Computed properties of Ge5S2Se2Te (R3m)

Ge5S2Se2Te was built from Pb5S2Se2Te (R3m; itself made from PbSe by substitution) by replacing Pb by Ge.

Method
PBEsol: plane-wave DFT, gave the structure
HSE06: hybrid DFT, at the PBEsol geometry

Computing times, on virtual CPUs of a shared AMD EPYC server
Method | k-points | One run
PBEsol | 8×8×8 | 2.6 min on 1 CPU
r2SCAN | 8×8×8 | 3 min on 1 CPU
HSE06 | 5×5×5 | 97 s on 4 CPUs
B3LYP+SOC | 5×5×5 | 4.7 min on 16 CPUs
One run is the wall time to compute the 10-atom cell from scratch, at fixed geometry with those k-points, plus any analysis of its bands, orbitals and charges, which differs between methods.

Spin-orbit coupling is left out of the properties listed below, though the crystal holds Te. The formation energy's elemental references include the S8 molecule. For the thermal conductivity, force constants were fitted to randomly displaced supercells, with k-meshes of their own, for the phonons' Boltzmann equation with three-phonon, four-phonon and isotope scattering. The crystal is perfect, ordered and at its 0 K volume, and conduction and scattering by electrons are left out. With r2SCAN or PBEsol, half of about 90 measured crystals came within a fifth and nine in ten within a factor of 2, not counting the softest and most anharmonic, for which no value is given. Heat that tunnels between modes is added, by Wigner's formula. Where vibrations are sensitive to thermal motion, as here, PBEsol has typically come out a sixth too low. A random alloy can conduct several times less than an ordered one, and tens of times less if its masses differ widely. A learned potential lacks long-range dipole forces, and is typically 10 to 25% from DFT.

Properties
Band gap (eV): PBEsol gives 0.30, HSE06 gives 0.51
Formation energy (eV/atom): PBEsol gives −0.218
Volume per atom (Å³): PBEsol gives 21.64
Mean lattice thermal conductivity at 300 K (W/(m K)): PBEsol gives 1.26

In PBEsol the gap is nearly direct; the conduction edge is mainly Ge p. The hybrid B3LYP+SOC in a DFT program disagrees on the band gap, giving 0.94 eV. The machine-learned potential PET-OMat-S disagrees on the volume per atom, giving 23.65 Å³.

Stability
The polar vibrations of monochalcogenides of Ge, Sn or Pb are sensitive to the pseudopotential, the basis and, with a narrow gap or none, the k-mesh. Under one functional, two programs can differ on them by tens of cm⁻¹, and even on whether the cell is stable, so a difference between methods needn't come from the functional. At 0 K, PBEsol finds no imaginary vibration at the zone centre.

Structure
The crystal is trigonal (R3m). Its primitive cell in POSCAR format:
Ge5S2Se2Te
1.0
1.9557 3.3874 0
-1.9557 3.3874 0
0 -2.2583 16.3345
S Se Te Ge
2 2 1 5
Direct
0.4932 0.4932 0.4795
0.0979 0.0979 0.2938
0.3001 0.3001 0.9004
0.7005 0.7005 0.1016
0.896 0.896 0.688
0.0051 0.0051 0.0153
0.6048 0.6048 0.8145
0.1958 0.1958 0.5875
0.8008 0.8008 0.4023
0.4057 0.4057 0.2171